CdMnO2 (R3m)

This crystal was modelled from CdZnO2 (R3m; itself made from ZnO by substitution) by replacing Zn by Mn.

Method
VASP relaxed the cell in PBE, with PBE PAW potentials (O, Mn_pv, Cd), a 520 eV cutoff, Gaussian smearing of 0.1 eV. A copy was also relaxed with the machine-learned potential MACE-MPA-0.

Computing times, on virtual CPUs of a shared server
Method | k-points | One run
PBE (VASP) | 12×12×12 | 3.6 min on 4 CPUs
MACE-MPA-0 | n/a | under 1 s on 1 CPU
One run is the wall time to compute the 4-atom cell from scratch, at fixed geometry with those k-points, plus any analysis of its bands, orbitals and charges, which differs between methods.

The density of states is a broadened average over interpolated bands, and can be 20% or more from the value at the Fermi level itself. PBE often misses the gap of magnetic compounds like this one. The formation energy's elemental references include antiferromagnetic fcc Mn. The Fermi velocity is from interpolated bands, which at times puts it 10 to 20% too low. Bulk CdMnO2 was computed with parallel spins. At its relaxed geometry under PBE, one antiparallel start ends about 90 meV per magnetic atom lower, so the moment, gap and stability given are not the ground state's.

Structure
The crystal is trigonal (R3m). Its primitive cell in extended XYZ format, in Å:
4
Lattice="1.7485 3.0285 0 -1.7485 3.0285 0 0 -2.019 5.7112" pbc="T T T"
O 0 2.019 0.547
O 0 4.038 3.737
Mn 0 0 0.03
Cd 0 2.019 2.825

Properties
Property | Method and value
Formation energy (eV/atom) | PBE gives −1.152
Spin moment per atom (μB) | PBE gives 1.22
Volume per atom (Å³) | PBE gives 15.12, MACE-MPA-0 gives 15.57
Bulk modulus (GPa) | MACE-MPA-0 gives 91
Density of states at E_F (states/eV per atom) | PBE gives 0.16
Mean Fermi velocity (10⁵ m/s) | PBE gives 2.5

It has no band gap in PBE, and the states at the Fermi level are mainly Mn d and O p.

Stability
At 0 K, MACE-MPA-0 finds no imaginary vibration in a supercell of 32 atoms.